Relaxed structures: InGa7P5As3

In InGa7P5As3, one Ga atom in 28 (site 2 of 7) was replaced by Si or Sn. All runs used one cell of 64 atoms, in which the atoms and the lattice relaxed.

InGa7P5As3 (Pm), relaxed in r2SCAN+D3(BJ):
{"group": "Pm", "cell": {"a": 6.813, "b": 3.93, "c": 13.055, "beta": 99.94}, "sites": [["As", "1a", 0.0667, 0, 0.2], ["As", "1a", 0.3233, 0, 0.93], ["As", "1b", 0.5651, 0.5, 0.1889], ["Ga", "1a", 0.2484, 0, 0.7409], ["Ga", "1a", 0.5009, 0, 0.5011], ["Ga", "1a", 0.7507, 0, 0.2594], ["Ga", "1b", 0.2577, 0.5, 0.2604], ["Ga", "1b", 0.5057, 0.5, 0.9971], ["Ga", "1b", 0.7442, 0.5, 0.7432], ["Ga", "1b", 0.9995, 0.5, 0.5007], ["In", "1a", 0.9938, 0, 0.9989], ["P", "1a", 0.5613, 0, 0.6833], ["P", "1a", 0.8127, 0, 0.4422], ["P", "1b", 0.0598, 0.5, 0.6849], ["P", "1b", 0.3158, 0.5, 0.4433], ["P", "1b", 0.7945, 0.5, 0.9258]]}

Si substituting for Ga (site 2 of 7) in InGa7P5As3 (Pm), 1 in 28, relaxed in r2SCAN:
64
Lattice="6.8691 7.9162 0.0014 6.8691 -7.9162 0.0014 -4.582 0 -12.8808" pbc="T T T"
In 2.328 -3.978 -12.862
In 2.325 0 -12.867
In 2.328 3.978 -12.862
Ga -1.19 -1.978 -12.833
Ga 5.67 -1.98 -12.834
In -4.543 0 -12.848
Ga -1.19 1.978 -12.833
Ga 5.67 1.98 -12.834
As -0.091 -3.961 -11.982
As -0.096 0 -11.963
As 6.772 0 -11.981
As -0.091 3.961 -11.982
P 3.54 -5.949 -11.902
P 3.522 -1.985 -11.937
P 3.522 1.985 -11.937
P 3.54 5.949 -11.902
Ga 3.457 -1.975 -9.574
Ga 3.457 1.975 -9.574
Ga 3.444 -5.916 -9.538
Ga 6.855 -3.96 -9.539
Ga 0.01 0 -9.515
Ga 6.85 0 -9.539
Ga 6.855 3.96 -9.539
Ga 3.444 5.916 -9.538
P 4.578 -3.95 -8.804
P 1.161 -1.983 -8.828
P 8.019 -1.98 -8.826
P 4.575 0 -8.805
P 1.161 1.983 -8.828
P 8.019 1.98 -8.826
P 4.578 3.95 -8.804
P -2.294 0 -8.725
Ga 4.55 -3.948 -6.456
Ga 1.156 -1.952 -6.459
Ga 8.029 -2.002 -6.457
Ga 4.582 0 -6.451
Ga 1.156 1.952 -6.459
Ga 8.029 2.002 -6.457
Ga 4.55 3.948 -6.456
Si 11.433 0 -6.441
P 5.669 -5.997 -5.744
P 2.288 -3.94 -5.696
P 5.727 -1.983 -5.717
P 2.312 0 -5.694
P 9.237 0 -5.724
P 5.727 1.983 -5.717
P 2.288 3.94 -5.696
P 5.669 5.997 -5.744
Ga 5.679 -5.962 -3.353
Ga 5.699 -1.983 -3.358
Ga 5.699 1.983 -3.358
Ga 5.679 5.962 -3.353
Ga 2.304 -3.945 -3.339
Ga 2.314 0 -3.336
Ga 9.201 0 -3.333
Ga 2.304 3.945 -3.339
As 6.863 -3.977 -2.593
As 0.009 0 -2.569
As 6.882 0 -2.598
As 6.863 3.977 -2.593
As 3.428 -1.976 -2.432
As 10.283 -1.988 -2.434
As 3.428 1.976 -2.432
As 10.283 1.988 -2.434

Si substituting for Ga (site 2 of 7) in InGa7P5As3 (Pm), 1 in 28, relaxed in PBEsol:
64
Lattice="6.8513 7.8982 -0.0004 6.8513 -7.8982 -0.0004 -4.5668 0 -12.8511" pbc="T T T"
In 2.326 -3.971 -12.833
Ga -1.185 -1.974 -12.806
Ga 5.657 -1.975 -12.808
In -4.528 0 -12.817
In 2.323 0 -12.839
Ga -1.185 1.974 -12.806
Ga 5.657 1.975 -12.808
In 2.326 3.971 -12.833
As -0.087 -3.952 -11.954
As 6.758 0 -11.954
As -0.087 3.952 -11.954
P 3.533 -5.936 -11.874
P 3.513 -1.981 -11.91
As -0.092 0 -11.935
P 3.513 1.981 -11.91
P 3.533 5.936 -11.874
Ga 3.45 -1.97 -9.552
Ga 3.45 1.97 -9.552
Ga 3.438 -5.904 -9.516
Ga 6.84 -3.95 -9.517
Ga 0.012 0 -9.491
Ga 6.834 0 -9.516
Ga 6.84 3.95 -9.517
Ga 3.438 5.904 -9.516
P 4.569 -3.94 -8.787
P 1.16 -1.98 -8.81
P 8 -1.974 -8.809
P 4.565 0 -8.788
P 1.16 1.98 -8.81
P 8 1.974 -8.809
P 4.569 3.94 -8.787
P -2.285 0 -8.711
Ga 4.542 -3.939 -6.444
Ga 8.012 -1.997 -6.445
Ga 1.152 -1.947 -6.446
Ga 4.574 0 -6.438
Si 11.408 0 -6.433
Ga 1.152 1.947 -6.446
Ga 8.012 1.997 -6.445
Ga 4.542 3.939 -6.444
P 5.658 -5.981 -5.733
P 2.282 -3.929 -5.686
P 5.717 -1.978 -5.707
P 2.308 0 -5.685
P 9.212 0 -5.716
P 5.717 1.978 -5.707
P 2.282 3.929 -5.686
P 5.658 5.981 -5.733
Ga 5.685 -1.978 -3.351
Ga 5.685 1.978 -3.351
Ga 5.663 -5.95 -3.347
Ga 2.299 -3.935 -3.335
Ga 2.31 0 -3.333
Ga 9.18 0 -3.332
Ga 2.299 3.935 -3.335
Ga 5.663 5.95 -3.347
As 6.847 -3.969 -2.587
As 0.012 0 -2.561
As 6.867 0 -2.592
As 6.847 3.969 -2.587
As 3.42 -1.971 -2.427
As 10.255 -1.985 -2.43
As 3.42 1.971 -2.427
As 10.255 1.985 -2.43

Si substituting for Ga (site 2 of 7) in InGa7P5As3 (Pm), 1 in 28, relaxed in r2SCAN+D3(BJ):
64
Lattice="6.8366 7.8793 0.0035 6.8366 -7.8793 0.0035 -4.5643 0 -12.8093" pbc="T T T"
In 2.313 -3.961 -12.79
Ga -1.188 -1.969 -12.761
Ga 5.64 -1.97 -12.761
In -4.527 0 -12.778
In 2.309 0 -12.795
Ga -1.188 1.969 -12.761
Ga 5.64 1.97 -12.761
In 2.313 3.961 -12.79
As -0.095 -3.942 -11.913
P 3.501 -1.976 -11.867
As -0.101 0 -11.893
As 6.736 0 -11.91
P 3.501 1.976 -11.867
As -0.095 3.942 -11.913
P 3.519 -5.921 -11.831
P 3.519 5.921 -11.831
Ga 3.426 -5.89 -9.48
Ga 6.822 -3.941 -9.479
Ga 3.438 -1.966 -9.516
Ga 0.008 0 -9.456
Ga 6.817 0 -9.478
Ga 3.438 1.966 -9.516
Ga 6.822 3.941 -9.479
Ga 3.426 5.89 -9.48
P 4.554 -3.932 -8.753
P 1.154 -1.974 -8.778
P 7.98 -1.97 -8.773
P 4.551 0 -8.755
P 1.154 1.974 -8.778
P 7.98 1.97 -8.773
P 4.554 3.932 -8.753
P -2.284 0 -8.678
Ga 4.528 -3.931 -6.416
Ga 7.987 -1.991 -6.416
Ga 1.147 -1.945 -6.42
Ga 4.557 0 -6.412
Si 11.377 0 -6.4
Ga 1.147 1.945 -6.42
Ga 7.987 1.991 -6.416
Ga 4.528 3.931 -6.416
P 5.642 -5.968 -5.714
P 2.275 -3.922 -5.665
P 5.696 -1.974 -5.686
P 2.299 0 -5.663
P 9.189 0 -5.691
P 5.696 1.974 -5.686
P 2.275 3.922 -5.665
P 5.642 5.968 -5.714
Ga 5.65 -5.934 -3.336
Ga 2.293 -3.927 -3.319
Ga 5.67 -1.974 -3.338
Ga 2.303 0 -3.317
Ga 9.157 0 -3.314
Ga 5.67 1.974 -3.338
Ga 2.293 3.927 -3.319
Ga 5.65 5.934 -3.336
As 6.829 -3.959 -2.579
As 0.007 0 -2.558
As 6.848 0 -2.583
As 6.829 3.959 -2.579
As 3.411 -1.966 -2.416
As 10.234 -1.978 -2.417
As 3.411 1.966 -2.416
As 10.234 1.978 -2.417

Sn substituting for Ga (site 2 of 7) in InGa7P5As3 (Pm), 1 in 28, relaxed in r2SCAN:
64
Lattice="6.8964 7.9463 0.0039 6.8964 -7.9463 0.0039 -4.605 0 -12.9152" pbc="T T T"
In 2.331 -3.961 -12.879
Ga -1.205 -1.99 -12.874
Ga 5.695 -1.985 -12.87
In -4.568 0 -12.891
In 2.331 0 -12.878
Ga -1.205 1.99 -12.874
Ga 5.695 1.985 -12.87
In 2.331 3.961 -12.879
P 3.536 -5.956 -11.967
As -0.101 -3.973 -12.016
P 3.547 -1.982 -11.954
As -0.101 0 -12.022
As 6.798 0 -12.011
P 3.547 1.982 -11.954
As -0.101 3.973 -12.016
P 3.536 5.956 -11.967
Ga 3.447 -5.928 -9.606
Ga 6.877 -3.976 -9.563
Ga 3.476 -1.981 -9.59
Ga 0.021 0 -9.579
Ga 6.873 0 -9.561
Ga 3.476 1.981 -9.59
Ga 6.877 3.976 -9.563
Ga 3.447 5.928 -9.606
P 1.165 -1.991 -8.855
P 8.044 -1.988 -8.85
P -2.303 0 -8.938
P 1.165 1.991 -8.855
P 8.044 1.988 -8.85
P 4.595 -3.97 -8.827
P 4.594 0 -8.821
P 4.595 3.97 -8.827
Ga 4.579 -3.935 -6.471
Ga 1.206 -1.998 -6.479
Ga 7.995 -2.023 -6.474
Ga 4.59 0 -6.463
Ga 1.206 1.998 -6.479
Ga 7.995 2.023 -6.474
Ga 4.579 3.935 -6.471
Sn 11.488 0 -6.414
P 5.823 -5.831 -5.688
P 2.312 -3.987 -5.713
P 5.716 -1.981 -5.722
P 2.311 0 -5.715
P 9.042 0 -5.675
P 5.716 1.981 -5.722
P 2.312 3.987 -5.713
P 5.823 5.831 -5.688
Ga 5.712 -1.987 -3.356
Ga 5.712 1.987 -3.356
Ga 5.732 -5.942 -3.318
Ga 2.314 -3.971 -3.347
Ga 2.317 0 -3.35
Ga 9.185 0 -3.306
Ga 2.314 3.971 -3.347
Ga 5.732 5.942 -3.318
As 6.905 -3.956 -2.566
As 0.005 0 -2.586
As 6.877 0 -2.565
As 6.905 3.956 -2.566
As 3.43 -1.987 -2.445
As 10.33 -1.988 -2.444
As 3.43 1.987 -2.445
As 10.33 1.988 -2.444

Sn substituting for Ga (site 2 of 7) in InGa7P5As3 (Pm), 1 in 28, relaxed in PBEsol:
64
Lattice="6.8762 7.9261 -0.0002 6.8762 -7.9261 -0.0002 -4.5839 0 -12.8929" pbc="T T T"
In 2.332 -3.951 -12.862
Ga -1.194 -1.985 -12.856
Ga 5.684 -1.981 -12.851
In -4.547 0 -12.867
In 2.334 0 -12.862
Ga -1.194 1.985 -12.856
Ga 5.684 1.981 -12.851
In 2.332 3.951 -12.862
P 3.532 -5.94 -11.951
As -0.091 -3.963 -11.993
As -0.092 0 -12.002
As 6.786 0 -11.993
As -0.091 3.963 -11.993
P 3.532 5.94 -11.951
P 3.54 -1.978 -11.935
P 3.54 1.978 -11.935
Ga 3.439 -5.909 -9.596
Ga 3.468 -1.976 -9.576
Ga 0.029 0 -9.564
Ga 3.468 1.976 -9.576
Ga 3.439 5.909 -9.596
Ga 6.862 -3.965 -9.549
Ga 6.857 0 -9.548
Ga 6.862 3.965 -9.549
P -2.292 0 -8.94
P 4.586 -3.959 -8.817
P 1.165 -1.986 -8.841
P 8.025 -1.983 -8.842
P 4.585 0 -8.813
P 1.165 1.986 -8.841
P 8.025 1.983 -8.842
P 4.586 3.959 -8.817
Ga 4.566 -3.925 -6.466
Ga 1.206 -1.988 -6.469
Ga 7.985 -2.019 -6.47
Ga 4.582 0 -6.461
Ga 1.206 1.988 -6.469
Ga 7.985 2.019 -6.47
Ga 4.566 3.925 -6.466
Sn 11.458 0 -6.432
P 5.801 -5.825 -5.681
P 2.308 -3.973 -5.705
P 5.708 -1.974 -5.719
P 2.312 0 -5.707
P 9.033 0 -5.669
P 5.708 1.974 -5.719
P 2.308 3.973 -5.705
P 5.801 5.825 -5.681
Ga 5.696 -1.982 -3.357
Ga 5.696 1.982 -3.357
Ga 5.711 -5.932 -3.312
Ga 2.309 -3.959 -3.345
Ga 2.314 0 -3.348
Ga 9.167 0 -3.304
Ga 2.309 3.959 -3.345
Ga 5.711 5.932 -3.312
As 6.887 -3.947 -2.567
As 0.01 0 -2.578
As 6.862 0 -2.566
As 6.887 3.947 -2.567
As 3.422 -1.981 -2.442
As 10.298 -1.986 -2.441
As 3.422 1.981 -2.442
As 10.298 1.986 -2.441

Sn substituting for Ga (site 2 of 7) in InGa7P5As3 (Pm), 1 in 28, relaxed in r2SCAN+D3(BJ):
64
Lattice="6.8647 7.909 0.0054 6.8647 -7.909 0.0054 -4.5867 0 -12.8448" pbc="T T T"
In 2.317 -3.943 -12.806
Ga -1.203 -1.98 -12.804
Ga 5.667 -1.975 -12.801
In -4.55 0 -12.823
In 2.316 0 -12.806
Ga -1.203 1.98 -12.804
Ga 5.667 1.975 -12.801
In 2.317 3.943 -12.806
As -0.105 0 -11.952
P 3.517 -5.929 -11.898
As -0.104 -3.954 -11.95
P 3.529 -1.972 -11.887
As 6.763 0 -11.944
P 3.529 1.972 -11.887
As -0.104 3.954 -11.95
P 3.517 5.929 -11.898
Ga 3.43 -5.901 -9.548
Ga 6.845 -3.957 -9.506
Ga 3.458 -1.972 -9.535
Ga 0.019 0 -9.52
Ga 6.841 0 -9.504
Ga 3.458 1.972 -9.535
Ga 6.845 3.957 -9.506
Ga 3.43 5.901 -9.548
P -2.294 0 -8.884
P 4.572 -3.951 -8.778
P 1.16 -1.982 -8.808
P 8.006 -1.979 -8.801
P 4.571 0 -8.771
P 1.16 1.982 -8.808
P 8.006 1.979 -8.801
P 4.572 3.951 -8.778
Ga 4.558 -3.917 -6.433
Ga 1.2 -1.989 -6.444
Ga 7.952 -2.015 -6.437
Ga 4.568 0 -6.423
Sn 11.434 0 -6.365
Ga 1.2 1.989 -6.444
Ga 7.952 2.015 -6.437
Ga 4.558 3.917 -6.433
P 5.8 -5.799 -5.659
P 2.3 -3.97 -5.683
P 5.687 -1.972 -5.69
P 2.298 0 -5.686
P 5.687 1.972 -5.69
P 2.3 3.97 -5.683
P 5.8 5.799 -5.659
P 8.991 0 -5.646
Ga 5.705 -5.913 -3.3
Ga 2.304 -3.953 -3.329
Ga 5.683 -1.978 -3.336
Ga 2.306 0 -3.332
Ga 9.141 0 -3.289
Ga 5.683 1.978 -3.336
Ga 2.304 3.953 -3.329
Ga 5.705 5.913 -3.3
As 6.873 -3.937 -2.551
As 0.003 0 -2.576
As 6.843 0 -2.55
As 6.873 3.937 -2.551
As 3.413 -1.977 -2.43
As 10.282 -1.978 -2.431
As 3.413 1.977 -2.43
As 10.282 1.978 -2.431
